Relaxed structures: Cu3AsS4

Biaxial strain was applied to Cu3AsS4 in the (111) plane. Positive strain is tensile. The atoms and the rest of the lattice relaxed, so that the only stress is the imposed one.

Cu3AsS4 (P-43m), relaxed in BEEF-vdW (VASP):
{"group": "P-43m", "cell": {"a": 5.36}, "sites": [["As", "1a", 0, 0, 0], ["Cu", "3c", 0, 0.5, 0.5], ["S", "4e", 0.2526, 0.2526, 0.2526]]}

Cu3AsS4 (P-43m), -2% biaxial strain in the (111) plane, relaxed in r2SCAN (VASP):
{"group": "R3m", "cell": {"a": 7.288, "c": 9.247}, "sites": [["As", "3a", 0, 0, 0.0016], ["Cu", "9b", 0.1673, 0.3345, 0.3356], ["S", "3a", 0, 0, 0.2516], ["S", "9b", 0.0022, 0.5011, 0.2466]]}

Cu3AsS4 (P-43m), -2% biaxial strain in the (111) plane, relaxed in PBEsol (VASP):
{"group": "R3m", "cell": {"a": 7.25, "c": 9.225}, "sites": [["As", "3a", 0, 0, 0.0025], ["Cu", "9b", 0.1676, 0.3352, 0.3357], ["S", "3a", 0, 0, 0.2564], ["S", "9b", 0.0061, 0.5031, 0.2447]]}

Cu3AsS4 (P-43m), -2% biaxial strain in the (111) plane, relaxed in BEEF-vdW (VASP):
{"group": "R3m", "cell": {"a": 7.429, "c": 9.441}, "sites": [["As", "3a", 0, 0, 0.0018], ["Cu", "9b", 0.1673, 0.3346, 0.3355], ["S", "3a", 0, 0, 0.2533], ["S", "9b", 0.0022, 0.5011, 0.2461]]}

Cu3AsS4 (P-43m), -1% biaxial strain in the (111) plane, relaxed in r2SCAN (VASP):
{"group": "R3m", "cell": {"a": 7.362, "c": 9.176}, "sites": [["As", "3a", 0, 0, 0.001], ["Cu", "9b", 0.1669, 0.3339, 0.3343], ["S", "3a", 0, 0, 0.2521], ["S", "9b", 0.0024, 0.5012, 0.248]]}

Cu3AsS4 (P-43m), -1% biaxial strain in the (111) plane, relaxed in PBEsol (VASP):
{"group": "R3m", "cell": {"a": 7.324, "c": 9.143}, "sites": [["As", "3a", 0, 0, 0.0015], ["Cu", "9b", 0.1672, 0.3344, 0.3344], ["S", "3a", 0, 0, 0.2564], ["S", "9b", 0.0067, 0.5034, 0.2463]]}

Cu3AsS4 (P-43m), -1% biaxial strain in the (111) plane, relaxed in BEEF-vdW (VASP):
{"group": "R3m", "cell": {"a": 7.504, "c": 9.362}, "sites": [["As", "3a", 0, 0, 0.0011], ["Cu", "9b", 0.167, 0.334, 0.3343], ["S", "3a", 0, 0, 0.2531], ["S", "9b", 0.0026, 0.5013, 0.2476]]}

Cu3AsS4 (P-43m), +1% biaxial strain in the (111) plane, relaxed in r2SCAN (VASP):
{"group": "R3m", "cell": {"a": 7.511, "c": 9.038}, "sites": [["As", "3a", 0, 0, 0.0012], ["Cu", "9b", 0.1669, 0.3339, 0.3342], ["S", "3a", 0, 0, 0.7479], ["S", "9b", 0.1686, 0.3372, 0.0828]]}

Cu3AsS4 (P-43m), +1% biaxial strain in the (111) plane, relaxed in PBEsol (VASP):
{"group": "R3m", "cell": {"a": 7.472, "c": 8.981}, "sites": [["As", "3a", 0, 0, 0.0018], ["Cu", "9b", 0.1672, 0.3343, 0.3342], ["S", "3a", 0, 0, 0.7448], ["S", "9b", 0.1712, 0.3425, 0.0836]]}

Cu3AsS4 (P-43m), +1% biaxial strain in the (111) plane, relaxed in BEEF-vdW (VASP):
{"group": "R3m", "cell": {"a": 7.656, "c": 9.21}, "sites": [["As", "3a", 0, 0, 0.0013], ["Cu", "9b", 0.167, 0.3339, 0.3341], ["S", "3a", 0, 0, 0.748], ["S", "9b", 0.169, 0.3379, 0.0828]]}

Cu3AsS4 (P-43m), +2% biaxial strain in the (111) plane, relaxed in r2SCAN (VASP):
{"group": "R3m", "cell": {"a": 7.585, "c": 8.969}, "sites": [["As", "3a", 0, 0, 0.0027], ["Cu", "9b", 0.1672, 0.3343, 0.335], ["S", "3a", 0, 0, 0.7483], ["S", "9b", 0.1692, 0.3384, 0.0813]]}

Cu3AsS4 (P-43m), +2% biaxial strain in the (111) plane, relaxed in PBEsol (VASP):
{"group": "R3m", "cell": {"a": 7.546, "c": 8.903}, "sites": [["As", "3a", 0, 0, 0.0037], ["Cu", "9b", 0.1676, 0.3352, 0.3351], ["S", "3a", 0, 0, 0.7454], ["S", "9b", 0.1719, 0.3438, 0.0819]]}

Cu3AsS4 (P-43m), +2% biaxial strain in the (111) plane, relaxed in BEEF-vdW (VASP):
{"group": "R3m", "cell": {"a": 7.732, "c": 9.139}, "sites": [["As", "3a", 0, 0, 0.0027], ["Cu", "9b", 0.1671, 0.3343, 0.3348], ["S", "3a", 0, 0, 0.7486], ["S", "9b", 0.1695, 0.339, 0.0814]]}

Cu3AsS4 (P-43m), +2% biaxial strain in the (111) plane, other dimensions held, relaxed in r2SCAN (VASP):
{"group": "R3m", "cell": {"a": 7.585, "c": 9.108}, "sites": [["As", "3a", 0, 0, 0.0013], ["Cu", "9b", 0.1669, 0.3338, 0.3342], ["S", "3a", 0, 0, 0.7483], ["S", "9b", 0.1687, 0.3373, 0.0826]]}

Cu3AsS4 (P-43m), +2% biaxial strain in the (111) plane, other dimensions held, relaxed in PBEsol (VASP):
{"group": "R3m", "cell": {"a": 7.546, "c": 9.061}, "sites": [["As", "3a", 0, 0, 0.0016], ["Cu", "9b", 0.1671, 0.3341, 0.3342], ["S", "3a", 0, 0, 0.7447], ["S", "9b", 0.1713, 0.3426, 0.0837]]}

Cu3AsS4 (P-43m), +2% biaxial strain in the (111) plane, other dimensions held, relaxed in BEEF-vdW (VASP):
{"group": "R3m", "cell": {"a": 7.732, "c": 9.284}, "sites": [["As", "3a", 0, 0, 0.0013], ["Cu", "9b", 0.1668, 0.3337, 0.3341], ["S", "3a", 0, 0, 0.7483], ["S", "9b", 0.169, 0.338, 0.0827]]}
